Relaxed structures: Sr2TiRuO6

The amount of F in Sr2TiRuO6 was varied, by putting it in place of one O atom (6-fold site) in cells of 20 and 10 atoms. In each cell the atoms and the lattice relaxed.

F substituting for O (6-fold site) in Sr2TiRuO6 (I4/m), 8.33% F, spin-polarized, relaxed in PBEsol (VASP):
20
Lattice="0 -5.5073 0 0 0 -5.5073 7.9022 0 0" pbc="T T T"
O 0.003 -3.979 -4.261
O 3.917 -1.475 -4.273
O 3.917 -4.273 -4.032
O 0.003 -1.246 -3.979
Ti 0 -2.754 -2.754
O 1.96 -2.754 -2.754
Ru 3.94 -2.754 -2.754
O 5.92 -2.754 -2.754
Sr 1.984 0 -2.754
Sr 5.951 0 -2.754
O 0.003 -4.261 -1.528
O 3.917 -1.234 -1.475
O 3.917 -4.032 -1.234
O 0.003 -1.528 -1.246
Sr 1.984 -2.754 0
Sr 5.951 -2.754 0
F 1.991 0 0
Ti 4.102 0 0
O 5.921 0 0
Ru 7.835 0 0

F substituting for O (6-fold site) in Sr2TiRuO6 (I4/m), 16.7% F, spin-polarized, relaxed in PBEsol (VASP):
10
Lattice="0.0002 -5.5361 0.0188 -0.0017 -0.0188 5.5038 -3.9879 -2.7773 2.7625" pbc="T T T"
O -0.207 -1.411 1.417
F -2.025 -3.064 2.68
Sr -1.961 -5.586 2.786
O -0.314 -1.426 4.117
O -3.805 -6.901 4.184
Ti -3.848 -5.532 5.539
Ru -0.102 -5.541 5.535
Sr -1.968 -2.74 5.519
O -2.034 -5.273 5.615
O -3.914 -6.915 6.888
